Relaxed structures: Ag2CuSbTe4

In Ag2CuSbTe4, every Cu atom was replaced by Li, Au or Hg. Each began in the structure of Ag2CuSbTe4, and the atoms and the lattice relaxed within its symmetry.

Ag2CuSbTe4 (I-42m), relaxed in r2SCAN+SOC:
{"group": "I-42m", "cell": {"a": 6.238, "c": 12.913}, "sites": [["Ag", "4d", 0, 0.5, 0.25], ["Cu", "2a", 0, 0, 0], ["Sb", "2b", 0, 0, 0.5], ["Te", "8i", 0.2306, 0.2306, 0.8778]]}

Ag2CuSbTe4 (I-42m), relaxed in HISS:
{"group": "I-42m", "cell": {"a": 6.218, "c": 12.954}, "sites": [["Ag", "4d", 0, 0.5, 0.25], ["Cu", "2a", 0, 0, 0], ["Sb", "2b", 0, 0, 0.5], ["Te", "8i", 0.2421, 0.2421, 0.8803]]}

Ag2LiSbTe4 (I-42m), relaxed in r2SCAN+SOC:
{"group": "I-42m", "cell": {"a": 6.514, "c": 12.598}, "sites": [["Ag", "4d", 0, 0.5, 0.25], ["Li", "2a", 0, 0, 0], ["Sb", "2b", 0, 0, 0.5], ["Te", "8i", 0.2459, 0.2459, 0.3721]]}

Ag2AuSbTe4 (I-42m), relaxed in r2SCAN+SOC:
{"group": "I-42m", "cell": {"a": 6.398, "c": 12.828}, "sites": [["Ag", "4d", 0, 0.5, 0.25], ["Au", "2a", 0, 0, 0], ["Sb", "2b", 0, 0, 0.5], ["Te", "8i", 0.2419, 0.2419, 0.8737]]}

Ag2AuSbTe4 (I-42m), relaxed in HISS:
{"group": "I-42m", "cell": {"a": 6.357, "c": 12.88}, "sites": [["Ag", "4d", 0, 0.5, 0.25], ["Au", "2a", 0, 0, 0], ["Sb", "2b", 0, 0, 0.5], ["Te", "8i", 0.2496, 0.2496, 0.3766]]}

Ag2AuSbTe4 (I-42m), relaxed in HSE06:
{"group": "I-42m", "cell": {"a": 6.389, "c": 12.89}, "sites": [["Ag", "4d", 0, 0.5, 0.25], ["Au", "2a", 0, 0, 0], ["Sb", "2b", 0, 0, 0.5], ["Te", "8i", 0.2487, 0.2487, 0.8757]]}

Ag2HgSbTe4 (I-42m), relaxed in r2SCAN+SOC:
{"group": "I-42m", "cell": {"a": 6.561, "c": 12.911}, "sites": [["Ag", "4d", 0, 0.5, 0.25], ["Hg", "2a", 0, 0, 0], ["Sb", "2b", 0, 0, 0.5], ["Te", "8i", 0.2464, 0.2464, 0.8683]]}

Ag2HgSbTe4 (I-42m), relaxed in HSE06:
{"group": "I-42m", "cell": {"a": 6.559, "c": 12.972}, "sites": [["Ag", "4d", 0, 0.5, 0.25], ["Hg", "2a", 0, 0, 0], ["Sb", "2b", 0, 0, 0.5], ["Te", "8i", 0.2489, 0.2489, 0.8702]]}
